Crystal record: BaPtAl3 (I4mm)

This crystal was derived from BaPtIn3 (I4mm) by replacing In by Si, then replacing Si by Al.

How was it computed?
Structure relaxed by r2SCAN in our DFT code. Relaxed separately: the hybrid HSE06 (our DFT code), PBEsol (our DFT code) and the machine-learned potential MACE-MPA-0.

Computing times, on virtual CPUs of a shared AMD EPYC server
Method | k-points | One run
r2SCAN (our DFT code) | 8×8×8 | 38 s on 1 CPU
PBEsol (our DFT code) | 8×8×8 | 26 s on 1 CPU
r2SCAN+SOC (our DFT code) | 8×8×8 | 71 s on 1 CPU
HSE06 (our DFT code) | 7×7×7 | 38 s on 4 CPUs
MACE-MPA-0 | n/a | under 1 s on 1 CPU
One run is the wall time to compute the 5-atom cell from scratch, at fixed geometry with those k-points, plus any analysis of its bands, orbitals and charges, which differs between methods.

HSE06 tends to make a metal's bands too wide and its moments too large, so a GGA is often nearer to measurement. The density of states is a broadened average over interpolated bands, and can be 20% or more from the value at the Fermi level itself.

Where are the atoms?
The crystal is tetragonal (I4mm). Its primitive cell in POSCAR format:
BaPtAl3
1.0
0 -4.4852 0
-4.4852 0 0
2.2426 -2.2426 -5.5157
Al Ba Pt
3 1 1
Direct
0.6042 0.3958 0.7916
0.7558 0.7442 0.4885
0.2558 0.2442 0.4885
0.0028 0.9972 0.9944
0.3684 0.6316 0.2633

What is known of its stability?
At 0 K, r2SCAN finds no imaginary vibration at the zone centre.

What does the calculation predict?
Property | r2SCAN | HSE06 | PBEsol | MACE-MPA-0
Formation energy (eV/atom) | −0.656 | −0.668 | −0.604 | −0.614
Volume per atom (Å³) | 22.19 | 22.17 | 21.65 | 22.30
Bulk modulus (GPa) | n/a | 72 | 75 | 66
Density of states at E_F (states/eV per atom) | 0.48 | 0.44 | 0.54 | n/a
Shear modulus (GPa) | n/a | n/a | 35 | 33
Debye temperature from elasticity (K) | n/a | n/a | 279 | 274
Highest phonon at Γ (cm⁻¹) | 274 | 265 | 279 | 245

It has no band gap in r2SCAN, and the states at the Fermi level are mainly Al p. It has none in HSE06 either. RPA@r2SCAN in the program VASP has no result, as it didn't converge within the allowed steps.